Relaxed structures: Sn6GeSi5

One point defect at a time was put into Sn6GeSi5: Sn vacancy (site 2 of 6); Si-on-Sn antisite (site 5 of 6); F interstitial. The perfect cell has 24 atoms. Its lattice was held, and the atoms relaxed.

Sn6GeSi5 (Pm), relaxed in r2SCAN:
{"group": "Pm", "cell": {"a": 7.386, "b": 4.255, "c": 10.45, "beta": 90.21}, "sites": [["Ge", "1b", 0.8327, 0.5, 0.8491], ["Si", "1a", 0.3208, 0, 0.0736], ["Si", "1a", 0.333, 0, 0.8493], ["Si", "1b", 0.1706, 0.5, 0.1423], ["Si", "1b", 0.4929, 0.5, 0.508], ["Si", "1b", 0.8505, 0.5, 0.0797], ["Sn", "1a", 0.0038, 0, 0.4999], ["Sn", "1a", 0.0051, 0, 0.7659], ["Sn", "1a", 0.6489, 0, 0.4232], ["Sn", "1a", 0.666, 0, 0.1545], ["Sn", "1b", 0.1826, 0.5, 0.3939], ["Sn", "1b", 0.4932, 0.5, 0.7606]]}

Sn6GeSi5 (Pm), relaxed in PBEsol:
{"group": "Pm", "cell": {"a": 7.362, "b": 4.24, "c": 10.413, "beta": 90.2}, "sites": [["Ge", "1a", 0.8322, 0, 0.8492], ["Si", "1a", 0.1709, 0, 0.1413], ["Si", "1a", 0.4926, 0, 0.5083], ["Si", "1a", 0.8505, 0, 0.0803], ["Si", "1b", 0.3205, 0.5, 0.0742], ["Si", "1b", 0.3333, 0.5, 0.8496], ["Sn", "1a", 0.1833, 0, 0.3926], ["Sn", "1a", 0.4928, 0, 0.7607], ["Sn", "1b", 0.0042, 0.5, 0.4999], ["Sn", "1b", 0.0054, 0.5, 0.7661], ["Sn", "1b", 0.6488, 0.5, 0.4233], ["Sn", "1b", 0.6655, 0.5, 0.1545]]}

A neutral Sn vacancy (site 2 of 6) in Sn6GeSi5 (Pm), 24-atom cell, relaxed in r2SCAN:
23
Lattice="0 -8.5098 0 7.3863 -4.2549 0.0136 0.0193 4.2549 10.4499" pbc="T T T"
Si 5.007 -4.255 0.636
Si 5.055 -8.51 0.679
Si 1.075 -6.372 0.694
Si 1.075 -2.137 0.694
Si 6.124 -10.67 1.417
Si 6.124 -6.35 1.417
Sn 2.428 -8.51 1.533
Sn 2.457 -4.255 1.511
Sn 6.096 -6.02 4.094
Sn 6.096 -2.489 4.094
Sn 2.49 -4.255 4.345
Sn 2.431 0 4.477
Sn 7.204 -8.51 5.063
Si 3.728 -6.35 5.221
Si 3.728 -2.16 5.221
Sn 0.145 0 7.533
Sn 7.384 -8.51 7.864
Sn 3.796 -6.336 7.86
Sn 3.796 -2.174 7.86
Si 5.131 -4.255 8.718
Ge 1.272 -2.115 8.715
Si 4.957 0 8.742
Ge 1.272 2.115 8.715

A neutral Sn vacancy (site 2 of 6) in Sn6GeSi5 (Pm), 24-atom cell, relaxed in PBEsol:
23
Lattice="0 -8.4797 0 7.3623 -4.2399 0.0132 0.0186 4.2399 10.4131" pbc="T T T"
Si 4.996 -4.24 0.647
Si 5.046 -8.48 0.689
Si 1.068 -6.347 0.692
Si 1.068 -2.132 0.692
Si 6.106 -10.634 1.425
Si 6.106 -6.326 1.425
Sn 2.425 -8.48 1.527
Sn 2.452 -4.24 1.525
Sn 6.106 -5.934 4.099
Sn 6.106 -2.545 4.099
Sn 2.478 -4.24 4.36
Sn 2.341 0 4.48
Sn 7.146 -8.48 5.03
Si 3.724 -6.348 5.194
Si 3.724 -2.132 5.194
Sn 0.137 0 7.404
Sn 7.366 -8.48 7.83
Sn 3.787 -6.307 7.827
Sn 3.787 -2.173 7.827
Si 5.141 -4.24 8.69
Ge 1.263 -2.084 8.676
Si 4.941 0 8.716
Ge 1.263 2.084 8.676

A neutral Si-on-Sn antisite (site 5 of 6) in Sn6GeSi5 (Pm), 24-atom cell, relaxed in r2SCAN:
24
Lattice="0 -8.5098 0 7.3863 -4.2549 0.0136 0.0193 4.2549 10.4499" pbc="T T T"
Si 5.007 -8.51 0.763
Si 5.021 -4.255 0.779
Si 1.118 -6.398 0.873
Si 1.118 -2.112 0.873
Si 6.134 -10.633 1.502
Si 6.134 -6.386 1.502
Sn 2.471 -4.255 1.623
Sn 2.486 -8.51 1.766
Sn 6.041 -6.382 4.139
Sn 6.041 -2.127 4.139
Sn 2.604 -4.255 4.428
Si 2.605 0 4.428
Sn 7.372 -8.51 5.24
Si 3.683 -6.505 5.247
Si 3.683 -2.004 5.247
Sn 0.109 0 5.181
Sn 3.739 -6.408 7.915
Sn 3.739 -2.102 7.915
Sn 7.365 -8.51 8.023
Sn 7.384 -4.255 8.018
Si 4.924 -4.255 8.833
Ge 1.258 -2.138 8.904
Si 4.941 0 8.884
Ge 1.258 2.138 8.904

A neutral Si-on-Sn antisite (site 5 of 6) in Sn6GeSi5 (Pm), 24-atom cell, relaxed in PBEsol:
24
Lattice="0 -8.4797 0 7.3623 -4.2399 0.0132 0.0186 4.2399 10.4131" pbc="T T T"
Si 4.992 -8.48 0.764
Si 5.007 -4.24 0.784
Si 1.115 -6.378 0.878
Si 1.115 -2.102 0.878
Si 6.111 -10.596 1.485
Si 6.111 -6.364 1.485
Sn 2.466 -4.24 1.616
Sn 2.482 -8.48 1.762
Sn 6.015 -6.359 4.112
Sn 6.015 -2.121 4.112
Sn 2.601 -4.24 4.413
Si 2.597 0 4.411
Sn 7.348 -8.48 5.22
Si 3.671 -6.485 5.232
Si 3.671 -1.995 5.232
Sn 0.108 0 5.165
Sn 3.728 -6.386 7.885
Sn 3.728 -2.093 7.885
Sn 7.337 -8.48 7.994
Sn 7.357 -4.24 7.992
Si 4.904 -4.24 8.802
Ge 1.257 -2.132 8.876
Si 4.922 0 8.856
Ge 1.257 2.132 8.876

A neutral F interstitial in Sn6GeSi5 (Pm), 24-atom cell, relaxed in r2SCAN:
25
Lattice="0 -8.5098 0 7.3863 -4.2549 0.0136 0.0193 4.2549 10.4499" pbc="T T T"
Si 5.011 -8.526 0.78
Si 1.1 -6.382 0.764
Si 5.011 -4.239 0.78
Si 1.114 -2.127 0.837
Si 6.139 -10.637 1.492
Si 6.124 -6.382 1.474
Sn 2.459 -8.489 1.599
Sn 2.459 -4.276 1.599
Sn 6.034 -6.382 4.096
Sn 6.014 -2.127 4.106
Sn 2.578 -4.27 4.392
Sn 2.578 0.015 4.392
Sn 7.355 -8.512 5.267
Si 3.747 -6.382 5.329
Sn 7.355 -4.252 5.267
Si 3.702 -2.127 5.263
F 6.098 -2.127 7.072
Sn 3.961 -2.127 7.872
Sn 7.371 -8.49 8.039
Sn 3.739 -6.382 7.979
Sn 7.371 -4.275 8.039
Ge 1.374 -2.127 8.827
Si 4.945 -4.295 8.902
Si 4.945 0.04 8.902
Ge 1.244 2.127 8.885

A neutral F interstitial in Sn6GeSi5 (Pm), 24-atom cell, relaxed in PBEsol:
25
Lattice="0 -8.4797 0 7.3623 -4.2399 0.0132 0.0186 4.2399 10.4131" pbc="T T T"
Si 4.993 -8.494 0.78
Si 1.093 -6.36 0.764
Si 4.993 -4.226 0.78
Si 1.111 -2.12 0.845
Si 6.115 -10.6 1.474
Si 6.1 -6.36 1.46
Sn 2.451 -8.456 1.595
Sn 2.451 -4.263 1.595
Sn 6.012 -6.36 4.072
Sn 5.99 -2.12 4.078
Sn 2.57 -4.256 4.38
Sn 2.57 0.016 4.38
Si 3.694 -2.12 5.25
Sn 7.325 -8.485 5.252
Si 3.738 -6.36 5.316
Sn 7.325 -4.235 5.252
F 6.107 -2.12 7.024
Sn 3.94 -2.12 7.847
Sn 7.345 -8.458 8.015
Sn 3.726 -6.36 7.953
Sn 7.345 -4.262 8.015
Ge 1.378 -2.12 8.793
Si 4.927 -4.277 8.868
Si 4.927 0.037 8.868
Ge 1.239 2.12 8.858
